Relaxed structures from a DFT study of Hf on Al's site in AlN (P63mc)

They can include metastable forms and reference structures, such as a clean host or a free molecule. Learned potentials proposed many of the starting structures, and made any amorphous part.

A periodic cell (Al31HfN32, charge +1), relaxed in r2SCAN:
64
Lattice="7.7677 2.6908 -4.9791 -1.5535 8.0724 -4.9791 7.7677 2.6908 4.9791" pbc="T T T"
N 4.66 9.877 -8.052
N 7.771 9.87 -8.05
Al 3.113 8.964 -7.463
Al 6.212 8.979 -7.464
N 4.674 6.271 -5.559
N 7.765 6.416 -5.607
N 3.137 8.96 -5.567
N 6.211 8.997 -5.569
N 9.331 8.99 -5.568
N 10.861 11.641 -5.568
Hf 7.766 4.484 -5.038
Al 3.113 7.171 -4.978
Al 6.183 7.23 -4.965
Al 9.348 7.224 -4.968
Al 4.666 9.868 -4.971
Al 7.771 9.859 -4.974
Al 10.874 9.866 -4.969
Al 12.399 12.508 -4.967
N 1.563 4.493 -3.079
N 4.659 4.484 -3.069
N 10.872 4.479 -3.071
N 3.109 7.174 -3.083
N 6.213 7.177 -3.068
N 9.311 7.169 -3.073
N 12.406 7.184 -3.081
N 7.77 9.849 -3.08
N 4.657 9.853 -3.079
N 10.873 9.866 -3.07
N 13.962 9.882 -3.081
N 7.765 4.486 -2.998
Al 3.103 3.585 -2.483
Al 1.564 6.283 -2.485
Al 4.655 6.28 -2.485
Al 10.865 6.274 -2.485
Al 3.108 8.957 -2.485
Al 6.214 8.973 -2.482
Al 9.328 8.965 -2.484
Al 12.423 8.971 -2.483
Al 6.184 3.576 -2.44
Al 9.347 3.572 -2.438
Al 7.762 6.31 -2.439
N 1.675 0.827 -0.628
N 3.097 3.58 -0.581
N 13.86 6.211 -0.628
N 4.654 6.281 -0.588
N 10.85 6.266 -0.59
N 9.342 8.946 -0.588
N 6.215 8.98 -0.58
N 6.205 3.595 -0.549
N 9.318 3.589 -0.548
N 7.756 6.283 -0.549
Al 3.17 1.791 0.012
Al 4.644 4.497 0.005
Al 7.763 4.487 0.033
Al 10.882 4.483 0.005
Al 6.194 7.182 0.005
Al 9.323 7.169 0.007
Al 12.365 7.176 0.013
Al 7.8 9.814 0.012
N 10.89 4.491 1.899
N 7.763 4.487 1.98
Al 6.166 3.566 2.445
Al 9.364 3.562 2.444
Al 7.762 6.331 2.445

A periodic cell (Al31HfN32, charge -1, atomic moments summing to 1 μB), relaxed in r2SCAN:
64
Lattice="7.7677 2.6908 -4.9791 -1.5535 8.0724 -4.9791 7.7677 2.6908 4.9791" pbc="T T T"
N 4.659 9.858 -8.045
N 7.775 9.856 -8.045
Al 3.115 8.963 -7.455
Al 6.215 8.973 -7.463
N 7.765 6.568 -5.599
N 3.162 8.967 -5.564
N 6.203 9.018 -5.574
N 9.354 9.001 -5.568
N 10.86 11.612 -5.566
N 4.668 6.274 -5.544
Hf 7.763 4.48 -5.361
Al 0.044 7.124 -4.959
Al 3.108 7.175 -4.979
Al 6.189 7.247 -4.953
Al 9.345 7.231 -4.957
Al 4.673 9.895 -4.978
Al 7.778 9.867 -4.995
Al 10.884 9.859 -4.956
Al 12.387 12.506 -4.954
N 1.556 4.493 -3.094
N 4.632 4.488 -3.055
N 7.759 4.487 -3.079
N 10.888 4.484 -3.064
N 3.104 7.178 -3.086
N 6.199 7.2 -3.059
N 9.328 7.178 -3.07
N 12.412 7.178 -3.1
N 7.786 9.842 -3.107
N 4.655 9.863 -3.093
N 10.891 9.856 -3.055
N 13.966 9.884 -3.103
Al -0.012 3.631 -2.485
Al 3.079 3.568 -2.477
Al 6.217 3.596 -2.51
Al 9.306 3.596 -2.507
Al 1.564 6.276 -2.48
Al 4.654 6.284 -2.487
Al 7.761 6.27 -2.512
Al 10.875 6.276 -2.483
Al 3.116 8.964 -2.478
Al 6.217 9.008 -2.476
Al 9.331 8.962 -2.477
Al 12.46 8.95 -2.468
N 1.809 0.754 -0.632
N 3.101 3.58 -0.577
N 6.207 3.603 -0.596
N 9.32 3.587 -0.597
N 13.715 6.132 -0.606
N 4.657 6.28 -0.592
N 7.749 6.28 -0.599
N 10.822 6.263 -0.594
N 9.349 8.924 -0.586
N 6.216 8.979 -0.575
Al 3.177 1.783 0.022
Al 4.659 4.49 -0.007
Al 7.768 4.487 0.008
Al 10.878 4.475 -0.014
Al 6.206 7.176 -0.009
Al 9.301 7.151 -0.001
Al 12.347 7.162 0.03
N 7.785 4.487 1.92
N 10.901 4.481 1.876
Al 6.184 3.578 2.507
Al 9.367 3.556 2.479

A periodic cell (Al31HfN32, charge -3, atomic moments summing to 1.1 μB), relaxed in r2SCAN:
64
Lattice="7.7677 2.6908 -4.9791 -1.5535 8.0724 -4.9791 7.7677 2.6908 4.9791" pbc="T T T"
N 4.63 9.854 -7.995
N 7.797 9.702 -7.863
Al 6.187 8.948 -7.423
Al 3.05 8.986 -7.425
N 7.706 6.435 -5.649
N 4.621 6.301 -5.543
N 9.391 8.911 -5.519
N 3.06 8.984 -5.514
N 6.147 8.975 -5.549
N 10.96 11.628 -5.519
Al 7.783 9.814 -5.092
Al 4.628 4.498 -4.97
Al 6.186 7.196 -4.97
Al 4.615 9.862 -4.95
Hf 8.029 4.333 -4.937
Al 9.318 7.064 -4.929
Al 3.061 7.201 -4.942
Al -0.043 7.326 -4.854
Al 10.889 9.857 -4.933
Al 12.522 12.615 -4.929
N 7.764 9.807 -3.212
N 1.57 4.451 -3.071
N 4.646 4.487 -3.072
N 6.204 7.186 -3.072
N 12.399 7.222 -3.084
N 4.697 9.869 -3.071
N 13.926 9.867 -3.084
N 3.119 7.168 -3.042
N 9.316 7.207 -3.015
N 10.851 9.879 -3.032
N 11.031 4.54 -2.884
N 7.68 4.535 -2.762
Al 9.354 3.568 -2.675
Al 3.107 3.547 -2.491
Al 4.673 6.27 -2.473
Al 6.247 8.989 -2.491
Al 12.399 8.986 -2.46
Al 6.174 3.574 -2.43
Al 1.597 6.21 -2.415
Al 7.759 6.32 -2.43
Al 10.878 6.312 -2.444
Al 3.187 8.965 -2.415
Al 9.278 9.009 -2.446
N 1.737 0.79 -1.055
N 13.815 6.252 -0.669
N 3.145 3.577 -0.608
N 9.354 3.568 -0.586
N 4.671 6.272 -0.578
N 10.835 6.332 -0.569
N 6.242 8.941 -0.608
N 6.164 3.567 -0.543
N 7.76 6.331 -0.543
N 9.285 9.001 -0.535
Al 7.762 4.487 -0.134
Al 10.927 4.496 -0.113
Al 4.637 4.483 0.012
Al 6.204 7.196 0.012
Al 9.302 7.216 0.029
Al 2.955 1.755 0.125
N 7.72 4.512 1.796
N 10.924 4.515 1.768
Al 9.333 3.58 2.166
Al 6.185 3.604 2.456
Al 7.74 6.295 2.455

A periodic cell (Al31HfN32, charge -2, atomic moments summing to 0.5 μB), relaxed in r2SCAN:
64
Lattice="7.7677 2.6908 -4.9791 -1.5535 8.0724 -4.9791 7.7677 2.6908 4.9791" pbc="T T T"
N 4.639 9.86 -8.004
N 7.803 9.751 -7.91
Al 3.064 8.982 -7.426
Al 6.2 8.962 -7.434
N 7.753 6.43 -5.611
N 6.165 8.975 -5.559
N 4.646 6.286 -5.541
N 9.381 8.94 -5.534
N 3.077 8.982 -5.519
N 10.93 11.623 -5.534
Hf 7.974 4.365 -5.054
Al 7.777 9.832 -5.077
Al 4.628 4.485 -4.956
Al 3.078 7.191 -4.952
Al 6.197 7.202 -4.957
Al 4.629 9.861 -4.954
Al 9.338 7.142 -4.926
Al -0.04 7.283 -4.879
Al 10.887 9.859 -4.935
Al 12.466 12.559 -4.926
N 7.766 9.806 -3.197
N 1.569 4.464 -3.071
N 4.637 4.485 -3.064
N 3.123 7.165 -3.054
N 6.201 7.195 -3.064
N 12.405 7.206 -3.071
N 4.686 9.862 -3.071
N 13.943 9.87 -3.071
N 9.316 7.197 -3.025
N 10.859 9.875 -3.033
N 10.992 4.511 -2.931
N 7.646 4.554 -2.826
Al 9.291 3.605 -2.678
Al 3.102 3.556 -2.486
Al 4.672 6.271 -2.47
Al 10.873 6.293 -2.455
Al 6.238 8.988 -2.487
Al 12.41 8.979 -2.458
Al 6.169 3.584 -2.431
Al 1.596 6.235 -2.435
Al 7.748 6.319 -2.431
Al 3.165 8.953 -2.436
Al 9.288 8.999 -2.447
N 1.772 0.769 -1.008
N 3.124 3.584 -0.593
N 9.331 3.581 -0.581
N 13.843 6.215 -0.631
N 4.669 6.273 -0.57
N 10.845 6.317 -0.58
N 6.226 8.955 -0.593
N 6.172 3.573 -0.537
N 7.759 6.322 -0.537
N 9.295 8.988 -0.54
Al 7.757 4.49 -0.085
Al 10.908 4.492 -0.098
Al 4.641 4.482 0.019
Al 6.206 7.193 0.019
Al 9.31 7.204 0.025
Al 2.993 1.773 0.101
N 10.926 4.515 1.783
N 7.733 4.504 1.867
Al 9.36 3.564 2.2
Al 6.178 3.581 2.461
Al 7.755 6.312 2.46

A periodic cell (Al31HfN32, charge -2, atomic moments summing to 1.6 μB), relaxed in r2SCAN:
64
Lattice="7.7677 2.6908 -4.9791 -1.5535 8.0724 -4.9791 7.7677 2.6908 4.9791" pbc="T T T"
N 7.8 9.787 -7.966
N 4.635 9.861 -8.005
Al 3.076 8.979 -7.434
Al 6.201 8.97 -7.447
N 7.705 6.427 -5.651
N 4.62 6.301 -5.555
N 6.18 8.99 -5.563
N 9.365 8.927 -5.536
N 3.092 8.989 -5.531
N 10.932 11.643 -5.536
Al 3.063 7.2 -4.958
Al 6.185 7.199 -4.987
Al 7.786 9.826 -5.034
Al 4.638 9.867 -4.96
Al 10.88 9.862 -4.953
Hf 7.977 4.363 -4.891
Al 9.31 7.074 -4.941
Al -0.062 7.221 -4.919
Al 12.51 12.617 -4.941
N 7.764 9.826 -3.157
N 1.562 4.468 -3.078
N 4.649 4.489 -3.086
N 3.114 7.171 -3.057
N 6.204 7.182 -3.086
N 12.398 7.208 -3.089
N 4.678 9.867 -3.078
N 10.854 9.878 -3.05
N 13.938 9.875 -3.089
N 10.959 4.495 -2.987
N 9.312 7.2 -3.025
N 7.684 4.533 -2.778
Al 9.323 3.586 -2.551
Al 3.108 3.574 -2.502
Al 4.667 6.274 -2.486
Al 10.867 6.288 -2.468
Al 6.225 8.975 -2.502
Al 9.297 8.99 -2.455
Al 12.403 8.983 -2.471
Al 6.167 3.576 -2.424
Al 1.584 6.238 -2.441
Al 7.754 6.325 -2.424
Al 3.157 8.962 -2.441
N 1.792 0.758 -0.872
N 13.821 6.257 -0.672
N 3.151 3.605 -0.625
N 9.354 3.568 -0.585
N 4.663 6.276 -0.59
N 10.839 6.297 -0.584
N 6.22 8.921 -0.625
N 9.296 8.971 -0.553
N 6.18 3.58 -0.533
N 7.757 6.311 -0.533
Al 7.773 4.481 -0.069
Al 10.918 4.487 -0.055
Al 4.646 4.497 0.008
Al 6.195 7.181 0.008
Al 9.309 7.194 0.019
Al 12.392 7.188 -0.008
Al 3.036 1.824 0.06
N 10.908 4.507 1.822
N 7.759 4.489 1.867
Al 9.359 3.565 2.314
Al 6.184 3.598 2.461
Al 7.744 6.298 2.46

A periodic cell (Al31HfN32, atomic moments summing to 0.5 μB), relaxed in r2SCAN:
64
Lattice="7.7677 2.6908 -4.9791 -1.5535 8.0724 -4.9791 7.7677 2.6908 4.9791" pbc="T T T"
N 4.644 9.87 -8.038
N 7.769 9.87 -8.043
Al 6.199 8.986 -7.46
Al 3.098 8.973 -7.437
N 7.719 6.48 -5.675
N 4.649 6.284 -5.556
N 9.332 8.946 -5.55
N 6.184 9.007 -5.567
N 10.87 11.625 -5.554
N 3.094 8.988 -5.539
Hf 7.878 4.55 -5.074
Al 3.093 7.189 -4.967
Al 6.167 7.235 -4.974
Al 7.772 9.836 -4.985
Al 4.639 9.878 -4.959
Al 10.864 9.851 -4.959
Al 12.396 12.528 -4.954
Al 9.334 7.132 -4.934
N 1.561 4.494 -3.096
N 4.657 4.489 -3.072
N 3.107 7.169 -3.071
N 6.217 7.172 -3.072
N 12.412 7.185 -3.072
N 7.768 9.832 -3.1
N 4.661 9.856 -3.066
N 10.866 9.874 -3.058
N 13.944 9.893 -3.099
N 7.74 4.467 -2.96
N 10.896 4.473 -3.022
N 9.319 7.189 -3.032
Al 3.107 3.592 -2.492
Al 1.562 6.272 -2.467
Al 4.658 6.275 -2.483
Al 10.866 6.275 -2.472
Al 3.118 8.95 -2.465
Al 6.216 8.969 -2.481
Al 9.323 8.971 -2.471
Al 12.416 8.976 -2.478
Al 6.183 3.579 -2.445
Al 9.331 3.593 -2.442
Al 7.774 6.28 -2.448
N 1.704 0.762 -0.695
N 3.138 3.607 -0.612
N 13.859 6.211 -0.591
N 4.655 6.284 -0.587
N 10.854 6.268 -0.583
N 9.337 8.944 -0.579
N 6.21 8.976 -0.582
N 6.202 3.595 -0.543
N 9.322 3.576 -0.54
N 7.755 6.28 -0.543
Al 4.657 4.501 0.01
Al 7.762 4.479 0.027
Al 10.888 4.48 -0.003
Al 6.19 7.184 -0.002
Al 9.326 7.168 -0.001
Al 12.385 7.174 0.016
Al 7.795 9.807 0.013
Al 3.078 1.832 0.052
N 10.889 4.495 1.884
N 7.767 4.49 1.99
Al 9.373 3.544 2.416
Al 7.748 6.351 2.418
Al 6.169 3.566 2.492

A periodic cell (Al77HfN78, charge +1), relaxed in r2SCAN:
156
Lattice="10.8748 2.6908 4.9791 6.2141 5.3816 -9.9581 -1.5535 8.0724 9.9581" pbc="T T T"
Al 7.801 6.261 -7.417
N 10.867 6.274 -5.553
N 4.656 6.277 -5.544
N 7.77 6.277 -5.539
Al 4.664 4.481 -4.959
Al 7.768 4.482 -4.953
Al 6.213 7.177 -4.962
Al 9.325 7.176 -4.954
Al 12.415 7.168 -4.964
N 4.664 4.486 -3.063
N 7.769 4.484 -3.056
N 6.213 7.177 -3.068
N 9.323 7.173 -3.057
N 12.426 7.173 -3.062
N 15.536 7.176 -3.072
N 7.77 9.86 -3.068
N 10.872 9.866 -3.069
N 13.981 9.864 -3.074
Al 3.114 3.59 -2.486
Al 6.216 3.585 -2.477
Al 4.663 6.281 -2.477
Al 7.764 6.281 -2.476
Al 10.873 6.276 -2.465
Al 13.978 6.274 -2.475
Al 6.216 8.968 -2.476
Al 9.323 8.968 -2.475
Al 12.419 8.968 -2.476
Al 15.504 8.951 -2.443
N 3.102 3.585 -0.58
N 6.213 3.585 -0.58
N 4.662 6.28 -0.578
N 7.765 6.28 -0.579
N 10.879 6.271 -0.555
N 13.988 6.28 -0.58
N 6.216 8.97 -0.577
N 9.327 8.964 -0.579
N 12.432 8.971 -0.58
N 7.793 11.637 -0.584
N 4.665 11.67 -0.578
N 10.882 11.653 -0.58
N 13.985 11.66 -0.58
Al 3.182 1.794 0.013
Al 1.59 4.546 0.012
Al 4.666 4.489 0.01
Al 7.76 4.489 0.001
Al 10.878 4.483 0.035
Al 3.12 7.192 0.014
Al 6.214 7.177 0.012
Al 9.316 7.178 0.002
Al 12.439 7.181 0.003
Al 4.665 9.864 0.014
Al 7.777 9.852 0.011
Al 10.876 9.863 0.011
Al 13.978 9.871 0.019
Al 6.254 12.499 0.014
Al 9.336 12.549 0.011
Al 12.429 12.553 0.01
N 3.108 1.792 1.907
N 1.552 4.486 1.905
N 4.653 4.486 1.907
N 7.749 4.489 1.9
N 3.11 7.178 1.911
N 6.213 7.177 1.912
N 9.309 7.187 1.901
N 12.445 7.19 1.901
N 4.663 9.871 1.912
N 7.766 9.87 1.909
N 10.876 9.866 1.911
N 13.987 9.873 1.913
N 6.217 12.56 1.907
N 9.322 12.556 1.91
N 12.428 12.55 1.909
N 15.536 12.557 1.916
N 0.001 1.794 1.976
N 10.878 4.483 1.987
Al 9.273 3.559 2.442
Al 10.877 6.335 2.442
Al 3.107 3.589 2.504
Al 6.199 3.584 2.497
Al 1.559 6.287 2.502
Al 4.66 6.28 2.5
Al 7.762 6.282 2.491
Al 3.112 8.971 2.501
Al 6.216 8.971 2.501
Al 9.318 8.983 2.498
Al 12.435 8.986 2.5
Al 4.663 11.658 2.506
Al 7.774 11.658 2.508
Al 10.874 11.659 2.504
Al 13.983 11.663 2.506
Al 9.328 14.345 2.508
Al 12.421 14.336 2.501
N 9.195 3.515 4.35
N 10.876 6.423 4.35
N -0.002 3.594 4.414
N 3.097 3.583 4.4
N 6.178 3.579 4.397
N 1.558 6.276 4.398
N 4.66 6.278 4.399
N 7.771 6.275 4.397
N 3.112 8.969 4.398
N 6.216 8.97 4.4
N 9.309 9.001 4.399
N 12.441 9.003 4.399
N 4.662 11.663 4.403
N 7.763 11.668 4.404
N 10.867 11.661 4.403
N 13.986 11.671 4.405
N 12.406 14.326 4.402
Hf 10.876 4.483 4.915
Al 1.556 4.486 4.998
Al 4.641 4.487 4.991
Al 7.695 4.484 4.99
Al 3.109 7.177 4.989
Al 6.207 7.179 4.989
Al 9.285 7.235 4.989
Al 1.567 9.869 4.981
Al 4.664 9.867 4.989
Al 7.757 9.883 4.996
Al 10.873 9.877 4.994
Al 12.419 12.541 4.997
Al 9.318 12.556 5
Al 13.948 15.187 4.992
N 0.008 7.156 6.879
N 3.111 7.174 6.888
N 6.217 7.174 6.887
N 9.322 7.175 6.882
N 1.575 9.872 6.879
N 4.669 9.867 6.886
N 7.77 9.871 6.897
N 10.876 9.867 6.896
N 9.321 12.556 6.904
N 12.427 12.554 6.899
Al 0.053 8.94 7.422
Al 1.567 6.266 7.476
Al 4.664 6.276 7.48
Al 7.764 6.28 7.482
Al 10.874 6.316 7.515
Al 3.127 8.966 7.475
Al 6.218 8.968 7.478
Al 9.321 8.975 7.481
Al 7.768 11.662 7.493
Al 10.873 11.66 7.491
N 0.13 8.899 9.329
N 3.144 8.962 9.375
N 6.224 8.964 9.376
N 9.325 8.965 9.377
N 7.775 11.661 9.404
N 10.874 11.66 9.402
Al 9.317 7.176 9.978
Al 4.683 9.866 9.97
Al 7.772 9.855 9.961
Al 10.879 9.854 9.961
N 7.765 9.846 11.86
N 4.662 9.863 11.87
Al 9.325 8.964 12.453

A periodic cell (Al31HfN32, charge +1), relaxed in HSE06:
64
Lattice="7.7677 2.6908 -4.9791 -1.5535 8.0724 -4.9791 7.7677 2.6908 4.9791" pbc="T T T"
N 4.659 9.878 -8.055
N 7.77 9.871 -8.051
Al 3.114 8.964 -7.464
Al 6.211 8.98 -7.465
N 4.674 6.269 -5.559
N 7.765 6.427 -5.608
N 3.14 8.961 -5.568
N 6.212 9 -5.57
N 9.329 8.993 -5.569
N 10.857 11.64 -5.569
Hf 7.769 4.486 -5.04
Al 3.115 7.171 -4.977
Al 6.18 7.235 -4.967
Al 9.35 7.23 -4.969
Al 4.667 9.868 -4.97
Al 7.771 9.864 -4.973
Al 10.873 9.866 -4.969
Al 12.394 12.504 -4.97
N 1.564 4.495 -3.079
N 4.658 4.483 -3.069
N 10.872 4.479 -3.072
N 3.11 7.173 -3.083
N 6.214 7.177 -3.069
N 9.31 7.171 -3.075
N 12.404 7.182 -3.08
N 7.771 9.848 -3.08
N 4.656 9.852 -3.079
N 10.875 9.866 -3.071
N 13.964 9.882 -3.081
N 7.763 4.486 -2.988
Al 3.102 3.585 -2.482
Al 1.565 6.284 -2.485
Al 4.657 6.281 -2.484
Al 10.862 6.274 -2.485
Al 3.108 8.955 -2.486
Al 6.213 8.974 -2.482
Al 9.329 8.965 -2.484
Al 12.425 8.971 -2.484
Al 6.181 3.575 -2.435
Al 9.348 3.572 -2.436
Al 7.763 6.312 -2.435
N 1.684 0.82 -0.629
N 3.099 3.581 -0.58
N 13.853 6.206 -0.629
N 4.655 6.282 -0.588
N 10.845 6.265 -0.59
N 9.346 8.944 -0.589
N 6.214 8.979 -0.58
N 6.203 3.593 -0.548
N 9.315 3.591 -0.549
N 7.757 6.282 -0.548
Al 3.175 1.79 0.011
Al 4.646 4.498 0.007
Al 7.76 4.487 0.034
Al 10.879 4.483 0.006
Al 6.195 7.181 0.006
Al 9.321 7.169 0.009
Al 12.359 7.173 0.013
Al 7.805 9.807 0.011
N 10.892 4.49 1.899
N 7.764 4.486 1.983
Al 6.164 3.563 2.443
Al 9.367 3.561 2.442
Al 7.763 6.333 2.443

A periodic cell (Al31HfN32, net moment 1 μB), relaxed in HSE06:
64
Lattice="7.7677 2.6908 -4.9791 -1.5535 8.0724 -4.9791 7.7677 2.6908 4.9791" pbc="T T T"
N 4.645 9.872 -8.04
N 7.768 9.873 -8.044
Al 6.2 8.986 -7.461
Al 3.098 8.974 -7.439
N 7.72 6.476 -5.673
N 4.655 6.28 -5.556
N 6.188 9.009 -5.568
N 9.332 8.955 -5.553
N 10.87 11.624 -5.556
N 3.104 8.98 -5.541
Hf 7.872 4.547 -5.072
Al 3.098 7.186 -4.967
Al 6.169 7.239 -4.974
Al 7.773 9.841 -4.983
Al 4.642 9.877 -4.959
Al 10.866 9.851 -4.959
Al 12.395 12.525 -4.956
Al 9.336 7.139 -4.937
N 1.562 4.495 -3.094
N 4.655 4.489 -3.071
N 3.107 7.17 -3.071
N 6.217 7.172 -3.071
N 12.408 7.186 -3.071
N 7.769 9.834 -3.098
N 4.661 9.855 -3.066
N 10.867 9.874 -3.058
N 13.945 9.893 -3.098
N 7.738 4.467 -2.959
N 10.893 4.474 -3.024
N 9.319 7.188 -3.033
Al 3.105 3.589 -2.489
Al 1.562 6.273 -2.468
Al 4.657 6.276 -2.482
Al 10.864 6.274 -2.47
Al 3.116 8.952 -2.468
Al 6.218 8.97 -2.481
Al 9.325 8.97 -2.473
Al 12.417 8.977 -2.477
Al 6.178 3.577 -2.439
Al 9.333 3.592 -2.439
Al 7.774 6.285 -2.445
N 1.702 0.764 -0.691
N 3.135 3.604 -0.608
N 13.858 6.211 -0.594
N 4.656 6.283 -0.586
N 10.851 6.267 -0.58
N 9.342 8.943 -0.579
N 6.211 8.978 -0.581
N 6.201 3.595 -0.539
N 9.321 3.58 -0.54
N 7.752 6.28 -0.544
Al 3.088 1.827 0.048
Al 4.652 4.5 0.01
Al 7.76 4.48 0.028
Al 10.89 4.479 -0.003
Al 6.189 7.186 -0.002
Al 9.323 7.167 0
Al 12.381 7.172 0.018
Al 7.801 9.804 0.011
N 10.888 4.493 1.884
N 7.762 4.488 1.985
Al 9.369 3.548 2.416
Al 7.749 6.347 2.416
Al 6.167 3.566 2.487

A periodic cell (Al31HfN32, net moment 1 μB), relaxed in HSE06:
64
Lattice="7.7677 2.6908 -4.9791 -1.5535 8.0724 -4.9791 7.7677 2.6908 4.9791" pbc="T T T"
N 4.648 9.87 -8.039
N 7.772 9.869 -8.045
Al 6.203 8.986 -7.465
Al 3.104 8.972 -7.445
N 7.734 6.493 -5.672
N 4.659 6.278 -5.557
N 6.192 9.007 -5.57
N 9.338 8.965 -5.559
N 10.873 11.626 -5.56
N 3.117 8.977 -5.547
Hf 7.868 4.541 -5.133
Al 4.615 4.478 -4.957
Al 3.102 7.181 -4.972
Al 6.173 7.237 -4.972
Al 7.774 9.844 -4.99
Al 4.651 9.878 -4.964
Al 10.871 9.857 -4.961
Al 12.398 12.529 -4.953
Al 9.332 7.172 -4.94
N 1.564 4.496 -3.098
N 4.65 4.486 -3.064
N 3.11 7.171 -3.077
N 6.216 7.175 -3.07
N 12.41 7.185 -3.079
N 7.771 9.832 -3.104
N 4.662 9.856 -3.071
N 10.869 9.871 -3.06
N 13.946 9.892 -3.103
N 7.744 4.469 -2.972
N 10.895 4.476 -3.032
N 9.318 7.185 -3.043
Al 3.1 3.585 -2.486
Al 6.191 3.582 -2.456
Al 9.325 3.598 -2.452
Al 1.566 6.276 -2.475
Al 4.659 6.275 -2.486
Al 7.774 6.272 -2.458
Al 10.865 6.276 -2.477
Al 3.119 8.951 -2.471
Al 6.218 8.972 -2.483
Al 9.325 8.968 -2.475
Al 12.421 8.974 -2.479
N 1.727 0.765 -0.693
N 3.112 3.589 -0.596
N 13.843 6.203 -0.595
N 4.653 6.279 -0.589
N 10.852 6.268 -0.587
N 9.342 8.941 -0.582
N 6.214 8.978 -0.583
N 6.198 3.593 -0.546
N 9.322 3.581 -0.543
N 7.754 6.281 -0.546
Al 3.115 1.806 0.046
Al 4.648 4.495 0.005
Al 7.759 4.481 0.022
Al 10.892 4.482 -0.009
Al 6.19 7.184 -0.008
Al 9.326 7.165 -0.004
Al 7.802 9.807 0.012
N 10.894 4.493 1.88
N 7.768 4.491 1.999
Al 9.38 3.544 2.411
Al 7.753 6.356 2.416
Al 6.165 3.564 2.489

A periodic cell (Al31HfN32, charge -1, net moment 2 μB), relaxed in HSE06:
64
Lattice="7.7677 2.6908 -4.9791 -1.5535 8.0724 -4.9791 7.7677 2.6908 4.9791" pbc="T T T"
N 4.658 9.862 -8.044
N 7.777 9.857 -8.042
Al 3.116 8.965 -7.456
Al 6.213 8.977 -7.465
N 7.765 6.571 -5.607
N 3.161 8.965 -5.565
N 6.204 9.018 -5.575
N 9.356 9.002 -5.57
N 10.86 11.61 -5.569
N 4.671 6.271 -5.546
Hf 7.767 4.48 -5.351
Al 0.047 7.125 -4.958
Al 3.112 7.174 -4.981
Al 6.191 7.248 -4.953
Al 9.343 7.232 -4.957
Al 4.673 9.892 -4.98
Al 7.779 9.865 -4.996
Al 10.885 9.858 -4.956
Al 12.385 12.507 -4.953
N 1.559 4.494 -3.095
N 4.633 4.487 -3.055
N 7.759 4.487 -3.065
N 10.888 4.483 -3.062
N 3.108 7.177 -3.087
N 6.202 7.199 -3.058
N 9.323 7.178 -3.069
N 12.407 7.182 -3.101
N 7.784 9.841 -3.107
N 4.657 9.86 -3.094
N 10.887 9.859 -3.056
N 13.963 9.886 -3.104
Al -0.012 3.639 -2.493
Al 3.081 3.569 -2.478
Al 6.217 3.599 -2.504
Al 9.305 3.598 -2.503
Al 1.566 6.277 -2.482
Al 4.658 6.282 -2.489
Al 7.76 6.268 -2.505
Al 10.871 6.276 -2.485
Al 3.116 8.962 -2.481
Al 6.218 9.004 -2.477
Al 9.33 8.962 -2.479
Al 12.455 8.953 -2.47
N 1.812 0.751 -0.641
N 3.098 3.577 -0.578
N 6.205 3.602 -0.588
N 9.321 3.587 -0.591
N 13.713 6.129 -0.614
N 4.657 6.28 -0.593
N 7.749 6.281 -0.59
N 10.821 6.264 -0.595
N 9.351 8.926 -0.587
N 6.217 8.984 -0.576
Al 3.176 1.78 0.023
Al 4.655 4.49 -0.009
Al 7.767 4.487 0.016
Al 10.881 4.476 -0.015
Al 6.205 7.179 -0.011
Al 9.303 7.153 -0.002
Al 12.348 7.159 0.03
N 7.783 4.487 1.935
N 10.903 4.484 1.874
Al 6.173 3.574 2.5
Al 9.374 3.553 2.471

A periodic cell (Al31HfN32, charge -3, net moment 2 μB), relaxed in HSE06:
64
Lattice="7.7677 2.6908 -4.9791 -1.5535 8.0724 -4.9791 7.7677 2.6908 4.9791" pbc="T T T"
N 4.628 9.852 -7.993
N 7.799 9.708 -7.869
Al 6.19 8.95 -7.425
Al 3.05 8.984 -7.423
N 7.71 6.425 -5.645
N 4.623 6.299 -5.542
N 9.393 8.913 -5.517
N 3.064 8.982 -5.512
N 6.147 8.978 -5.549
N 10.959 11.625 -5.517
Al 7.784 9.813 -5.093
Al 6.189 7.197 -4.976
Hf 8.047 4.322 -4.924
Al 9.316 7.07 -4.928
Al 3.062 7.2 -4.943
Al -0.042 7.32 -4.861
Al 4.616 9.863 -4.949
Al 10.89 9.857 -4.932
Al 12.516 12.613 -4.928
N 7.765 9.805 -3.212
N 1.569 4.452 -3.07
N 4.645 4.487 -3.077
N 6.204 7.187 -3.077
N 12.398 7.223 -3.087
N 4.697 9.868 -3.07
N 13.924 9.868 -3.088
N 3.118 7.168 -3.041
N 9.317 7.21 -3.015
N 10.852 9.879 -3.031
N 11.027 4.535 -2.89
N 7.671 4.54 -2.759
Al 9.345 3.574 -2.665
Al 3.106 3.55 -2.491
Al 4.674 6.27 -2.475
Al 6.247 8.988 -2.491
Al 12.401 8.984 -2.46
Al 6.17 3.572 -2.428
Al 1.595 6.211 -2.413
Al 7.759 6.325 -2.428
Al 10.879 6.308 -2.447
Al 3.186 8.966 -2.414
Al 9.28 9.011 -2.445
N 1.742 0.788 -1.058
N 13.825 6.253 -0.665
N 3.14 3.579 -0.607
N 9.355 3.567 -0.582
N 4.67 6.272 -0.581
N 10.833 6.331 -0.571
N 6.237 8.944 -0.607
N 6.163 3.569 -0.54
N 7.757 6.331 -0.54
N 9.288 8.999 -0.534
Al 7.764 4.486 -0.131
Al 10.928 4.496 -0.114
Al 4.633 4.484 0.009
Al 6.2 7.198 0.009
Al 9.301 7.215 0.03
Al 12.397 7.185 0.004
Al 2.96 1.757 0.118
N 7.718 4.513 1.803
N 10.926 4.517 1.767
Al 9.336 3.579 2.16
Al 6.181 3.602 2.457
Al 7.738 6.3 2.456
